Relaxed structures: Mg3Pd2Ag3

One point defect at a time was put into Mg3Pd2Ag3: Mg vacancy; Ag vacancy; H interstitial. The perfect cell has 24 atoms. Its lattice was held, and the atoms relaxed.

Mg3Pd2Ag3 (P-62m), relaxed in PBEsol:
{"group": "P-62m", "cell": {"a": 7.251, "c": 2.946}, "sites": [["Ag", "3g", 0, 0.2289, 0.5], ["Mg", "3f", 0, 0.5968, 0], ["Pd", "2d", "1/3", "2/3", 0.5]]}

Mg3Pd2Ag3 (P-62m), relaxed in r2SCAN+rVV10:
{"group": "P-62m", "cell": {"a": 7.269, "c": 2.951}, "sites": [["Ag", "3g", 0, 0.7715, 0.5], ["Mg", "3f", 0, 0.4049, 0], ["Pd", "2d", "1/3", "2/3", 0.5]]}

A neutral Mg vacancy in Mg3Pd2Ag3 (P-62m), 24-atom cell, relaxed in r2SCAN:
{"group": "Amm2", "cell": {"a": 8.928, "b": 12.634, "c": 7.294}, "sites": [["Ag", "2b", 0.5, 0, 0.2298], ["Ag", "4c", 0.1647, 0, 0.2292], ["Ag", "4e", 0.5, 0.1143, 0.886], ["Ag", "8f", 0.1632, 0.1143, 0.884], ["Mg", "4c", 0.3249, 0, 0.5954], ["Mg", "4d", 0, 0.2019, 0.1999], ["Mg", "8f", 0.3315, 0.2059, 0.2042], ["Pd", "4e", 0.5, 0.1638, 0.5007], ["Pd", "8f", 0.1604, 0.1635, 0.4996]]}

A neutral Mg vacancy in Mg3Pd2Ag3 (P-62m), 24-atom cell, relaxed in PBEsol:
{"group": "Amm2", "cell": {"a": 8.837, "b": 12.559, "c": 7.251}, "sites": [["Ag", "2b", 0.5, 0, 0.2299], ["Ag", "4c", 0.1652, 0, 0.2287], ["Ag", "4e", 0.5, 0.1146, 0.8859], ["Ag", "8f", 0.1632, 0.1147, 0.8841], ["Mg", "4c", 0.3242, 0, 0.5986], ["Mg", "4d", 0, 0.2009, 0.1989], ["Mg", "8f", 0.3314, 0.2049, 0.2031], ["Pd", "4e", 0.5, 0.1637, 0.5007], ["Pd", "8f", 0.1598, 0.163, 0.4998]]}

A neutral Mg vacancy in Mg3Pd2Ag3 (P-62m), 24-atom cell, relaxed in r2SCAN+rVV10:
{"group": "Amm2", "cell": {"a": 8.853, "b": 12.591, "c": 7.269}, "sites": [["Ag", "2b", 0.5, 0, 0.7703], ["Ag", "4c", 0.165, 0, 0.7712], ["Ag", "4e", 0.5, 0.1143, 0.1138], ["Ag", "8f", 0.1632, 0.1142, 0.116], ["Mg", "4c", 0.3247, 0, 0.4035], ["Mg", "4d", 0, 0.2017, 0.8005], ["Mg", "8f", 0.3315, 0.2057, 0.7961], ["Pd", "4e", 0.5, 0.1637, 0.4994], ["Pd", "8f", 0.1602, 0.1631, 0.5003]]}

A neutral Ag vacancy in Mg3Pd2Ag3 (P-62m), 24-atom cell, relaxed in r2SCAN:
{"group": "Amm2", "cell": {"a": 8.928, "b": 12.634, "c": 7.294}, "sites": [["Ag", "4c", 0.3365, 0, 0.23], ["Ag", "4d", 0, 0.1135, 0.8803], ["Ag", "8f", 0.3318, 0.1137, 0.8863], ["Mg", "2b", 0.5, 0, 0.5931], ["Mg", "4c", 0.1648, 0, 0.583], ["Mg", "4e", 0.5, 0.2033, 0.2059], ["Mg", "8f", 0.1669, 0.1961, 0.2041], ["Pd", "4d", 0, 0.173, 0.5045], ["Pd", "8f", 0.3316, 0.1677, 0.5022]]}

A neutral Ag vacancy in Mg3Pd2Ag3 (P-62m), 24-atom cell, relaxed in PBEsol:
{"group": "Amm2", "cell": {"a": 8.837, "b": 12.559, "c": 7.251}, "sites": [["Ag", "4c", 0.3366, 0, 0.2308], ["Ag", "4d", 0, 0.1139, 0.8793], ["Ag", "8f", 0.3322, 0.1138, 0.886], ["Mg", "2b", 0.5, 0, 0.5954], ["Mg", "4c", 0.165, 0, 0.5863], ["Mg", "4e", 0.5, 0.202, 0.2048], ["Mg", "8f", 0.1666, 0.1942, 0.2025], ["Pd", "4d", 0, 0.1731, 0.5046], ["Pd", "8f", 0.3316, 0.1679, 0.5025]]}

A neutral Ag vacancy in Mg3Pd2Ag3 (P-62m), 24-atom cell, relaxed in r2SCAN+rVV10:
{"group": "Amm2", "cell": {"a": 8.853, "b": 12.591, "c": 7.269}, "sites": [["Ag", "4c", 0.3362, 0, 0.7702], ["Ag", "4d", 0, 0.1133, 0.1192], ["Ag", "8f", 0.332, 0.1136, 0.114], ["Mg", "2b", 0.5, 0, 0.4071], ["Mg", "4c", 0.1648, 0, 0.4172], ["Mg", "4e", 0.5, 0.2026, 0.7943], ["Mg", "8f", 0.1666, 0.1949, 0.7962], ["Pd", "4d", 0, 0.1731, 0.495], ["Pd", "8f", 0.3316, 0.168, 0.4973]]}

A neutral H interstitial in Mg3Pd2Ag3 (P-62m), 24-atom cell, relaxed in r2SCAN:
25
Lattice="7.2944 0 0 -3.6472 6.3171 0 0 0 8.9282" pbc="T T T"
H 3.112 1.501 0.06
Mg 1.436 2.656 0.06
Mg -2.147 3.767 0.06
Mg 0.849 6.292 0.06
Ag 1.654 0.001 1.593
Ag -0.801 1.48 1.564
Pd 3.647 2.101 1.598
Pd 0.008 4.262 1.555
Ag 2.845 4.892 1.57
Mg 4.378 0.015 3.05
Mg 1.484 2.607 3.047
Mg -2.138 3.779 3.042
Ag 1.693 0.034 4.524
Ag -0.803 1.469 4.524
Pd 3.671 2.135 4.524
Pd 0.015 4.244 4.524
Ag 2.845 4.904 4.524
Mg 4.378 0.015 5.997
Mg 1.484 2.607 6.001
Mg -2.138 3.779 6.005
Pd 3.647 2.101 7.449
Ag 1.654 0.001 7.455
Ag -0.801 1.48 7.483
Pd 0.008 4.262 7.492
Ag 2.845 4.892 7.477

A neutral H interstitial in Mg3Pd2Ag3 (P-62m), 24-atom cell, relaxed in PBEsol:
25
Lattice="7.2507 0 0 -3.6253 6.2793 0 0 0 8.8372" pbc="T T T"
H 3.021 1.396 0.059
Mg 1.416 2.645 0.059
Mg -2.137 3.765 0.059
Mg 0.885 6.25 0.059
Ag -0.797 1.479 1.549
Pd 0.01 4.244 1.546
Ag 1.649 0.011 1.565
Pd 3.627 2.089 1.555
Ag 2.836 4.862 1.558
Mg 4.371 0.024 3.017
Mg 1.471 2.576 3.013
Mg -2.137 3.77 3.009
Ag 1.687 0.036 4.478
Ag -0.798 1.466 4.478
Pd 3.647 2.123 4.478
Pd 0.017 4.223 4.478
Ag 2.829 4.875 4.478
Mg 4.371 0.024 5.938
Mg 1.471 2.576 5.942
Mg -2.137 3.77 5.946
Ag 1.649 0.011 7.39
Ag -0.797 1.479 7.406
Pd 3.627 2.089 7.4
Pd 0.01 4.244 7.409
Ag 2.836 4.862 7.397

A neutral H interstitial in Mg3Pd2Ag3 (P-62m), 24-atom cell, relaxed in r2SCAN+rVV10:
25
Lattice="7.2694 0 0 -3.6347 6.2955 0 0 0 8.8533" pbc="T T T"
H 3.055 1.44 0.059
Mg 1.428 2.653 0.059
Mg -2.138 3.76 0.059
Mg 0.863 6.27 0.059
Pd 0.01 4.253 1.545
Ag 1.647 0.004 1.576
Ag -0.797 1.478 1.551
Pd 3.635 2.094 1.572
Ag 2.84 4.877 1.557
Mg 4.372 0.02 3.024
Mg 1.479 2.595 3.02
Mg -2.134 3.769 3.015
Ag 1.689 0.036 4.486
Ag -0.797 1.465 4.486
Pd 3.658 2.128 4.486
Pd 0.016 4.233 4.486
Ag 2.838 4.89 4.486
Mg 4.372 0.02 5.948
Mg 1.479 2.595 5.951
Mg -2.134 3.769 5.956
Ag 1.647 0.004 7.396
Ag -0.797 1.478 7.421
Pd 3.635 2.094 7.4
Pd 0.01 4.253 7.426
Ag 2.84 4.877 7.414
